Relaxed structures: Mg3CuCl8

Biaxial strain was applied to a sheet of Mg3CuCl8 in its plane. Positive strain is tensile. Only the atoms relaxed in the strained cells.

A sheet of Mg3CuCl8, spin-polarized, unstable to distortion according to a learned potential, relaxed in PBE (VASP):
12
Lattice="6.2386 0 0 0 7.3222 0 0 0 15.771" pbc="T T F"
Cl 2.067 1.831 6.502
Cl 5.199 3.661 6.487
Cl 2.067 5.491 6.502
Cl 5.085 0 6.566
Cu 3.119 0 7.885
Mg 0 1.848 7.885
Mg 3.119 3.661 7.885
Mg 0 5.474 7.885
Cl 1.154 0 9.205
Cl 4.172 1.831 9.269
Cl 1.04 3.661 9.284
Cl 4.172 5.491 9.269

A sheet of Mg3CuCl8, -0.8% biaxial strain in its plane, spin-polarized, relaxed in PBE (VASP):
12
Lattice="6.1874 0 0 0 7.2663 0 0 0 15.771" pbc="T T F"
Cl 2.052 1.815 6.492
Cl 5.157 3.633 6.478
Cl 2.052 5.451 6.492
Cl 5.048 0 6.552
Cu 3.094 0 7.885
Mg 0 1.831 7.885
Mg 3.094 3.633 7.885
Mg 0 5.435 7.885
Cl 1.139 0 9.219
Cl 4.136 1.815 9.279
Cl 1.031 3.633 9.293
Cl 4.136 5.451 9.279

A sheet of Mg3CuCl8, +0.8% biaxial strain in its plane, spin-polarized, relaxed in PBE (VASP):
12
Lattice="6.2872 0 0 0 7.3835 0 0 0 15.771" pbc="T T F"
Cl 2.08 1.85 6.512
Cl 5.239 3.692 6.495
Cl 2.08 5.533 6.512
Cl 5.116 0 6.582
Cu 3.144 0 7.885
Mg 0 1.868 7.885
Mg 3.144 3.692 7.885
Mg 0 5.515 7.885
Cl 1.172 0 9.189
Cl 4.207 1.85 9.259
Cl 1.049 3.692 9.276
Cl 4.207 5.533 9.259

A sheet of Mg3CuCl8, +1.6% biaxial strain in its plane, spin-polarized, relaxed in PBE (VASP):
12
Lattice="6.3371 0 0 0 7.4421 0 0 0 15.771" pbc="T T F"
Cl 2.094 1.868 6.522
Cl 5.28 3.721 6.503
Cl 2.094 5.574 6.522
Cl 5.149 0 6.597
Cu 3.169 0 7.885
Mg 0 1.887 7.885
Mg 3.169 3.721 7.885
Mg 0 5.555 7.885
Cl 1.188 0 9.174
Cl 4.243 1.868 9.249
Cl 4.243 5.574 9.249
Cl 1.057 3.721 9.267
